Relaxed structures: Ti2MoPd

One point defect at a time was put into Ti2MoPd: Ti vacancy; Mo-on-Pd antisite; N interstitial. The perfect cell has 32 atoms. Its lattice was held, and the atoms relaxed.

A neutral Ti vacancy in Ti2MoPd (Fm-3m), 32-atom cell, relaxed in r2SCAN:
{"group": "F-43m", "cell": {"a": 12.532}, "sites": [["Mo", "16e", 0.1234, 0.1234, 0.1234], ["Mo", "16e", 0.1242, 0.1242, 0.6242], ["Pd", "16e", 0.1247, 0.1247, 0.8753], ["Pd", "16e", 0.1249, 0.1249, 0.3751], ["Ti", "4b", 0, 0, 0.5], ["Ti", "4c", 0.25, 0.25, 0.25], ["Ti", "4d", 0.25, 0.25, 0.75], ["Ti", "24f", 0, 0, 0.2473], ["Ti", "24g", 0.0023, 0.25, 0.25]]}

A neutral Ti vacancy in Ti2MoPd (Fm-3m), 32-atom cell, relaxed in PBEsol:
{"group": "F-43m", "cell": {"a": 12.436}, "sites": [["Mo", "16e", 0.1233, 0.1233, 0.1233], ["Mo", "16e", 0.1242, 0.1242, 0.6242], ["Pd", "16e", 0.1242, 0.1242, 0.8758], ["Pd", "16e", 0.125, 0.125, 0.375], ["Ti", "4b", 0, 0, 0.5], ["Ti", "4c", 0.25, 0.25, 0.25], ["Ti", "4d", 0.25, 0.25, 0.75], ["Ti", "24f", 0, 0, 0.2477], ["Ti", "24g", 0.0021, 0.25, 0.25]]}

A neutral Mo-on-Pd antisite in Ti2MoPd (Fm-3m), 32-atom cell, relaxed in r2SCAN:
{"group": "Fm-3m", "cell": {"a": 12.532}, "sites": [["Mo", "4b", 0, 0, 0.5], ["Mo", "8c", 0.25, 0.25, 0.25], ["Mo", "24e", 0, 0, 0.2476], ["Pd", "4a", 0, 0, 0], ["Pd", "24d", 0, 0.25, 0.25], ["Ti", "32f", 0.1234, 0.1234, 0.3766], ["Ti", "32f", 0.125, 0.125, 0.125]]}

A neutral Mo-on-Pd antisite in Ti2MoPd (Fm-3m), 32-atom cell, relaxed in PBEsol:
{"group": "Fm-3m", "cell": {"a": 12.436}, "sites": [["Mo", "4b", 0, 0, 0.5], ["Mo", "8c", 0.25, 0.25, 0.25], ["Mo", "24e", 0, 0, 0.2478], ["Pd", "4a", 0, 0, 0], ["Pd", "24d", 0, 0.25, 0.25], ["Ti", "32f", 0.1235, 0.1235, 0.3765], ["Ti", "32f", 0.1249, 0.1249, 0.1249]]}

A neutral N interstitial in Ti2MoPd (Fm-3m), 32-atom cell, relaxed in r2SCAN:
{"group": "I4mm", "cell": {"a": 8.861, "c": 12.532}, "sites": [["Mo", "2a", 0, 0, 0.5333], ["Mo", "2a", 0, 0, 0.9942], ["Mo", "4b", 0, 0.5, 0.4966], ["Mo", "8c", 0.2485, 0.2485, 0.2473], ["N", "2a", 0, 0, 0.3777], ["Pd", "2a", 0, 0, 0.2194], ["Pd", "2a", 0, 0, 0.7566], ["Pd", "4b", 0, 0.5, 0.2503], ["Pd", "8c", 0.2492, 0.2492, 0.4984], ["Ti", "8d", 0, 0.2379, 0.371], ["Ti", "8d", 0, 0.2514, 0.8732], ["Ti", "8d", 0, 0.2543, 0.626], ["Ti", "8d", 0, 0.256, 0.1184]]}

A neutral N interstitial in Ti2MoPd (Fm-3m), 32-atom cell, relaxed in PBEsol:
{"group": "I4mm", "cell": {"a": 8.793, "c": 12.436}, "sites": [["Mo", "2a", 0, 0, 0.5326], ["Mo", "2a", 0, 0, 0.994], ["Mo", "4b", 0, 0.5, 0.4967], ["Mo", "8c", 0.2485, 0.2485, 0.2473], ["N", "2a", 0, 0, 0.3767], ["Pd", "2a", 0, 0, 0.2191], ["Pd", "2a", 0, 0, 0.7563], ["Pd", "4b", 0, 0.5, 0.2505], ["Pd", "8c", 0.2491, 0.2491, 0.4984], ["Ti", "8d", 0, 0.2381, 0.3711], ["Ti", "8d", 0, 0.2516, 0.8733], ["Ti", "8d", 0, 0.2541, 0.6263], ["Ti", "8d", 0, 0.2563, 0.1184]]}
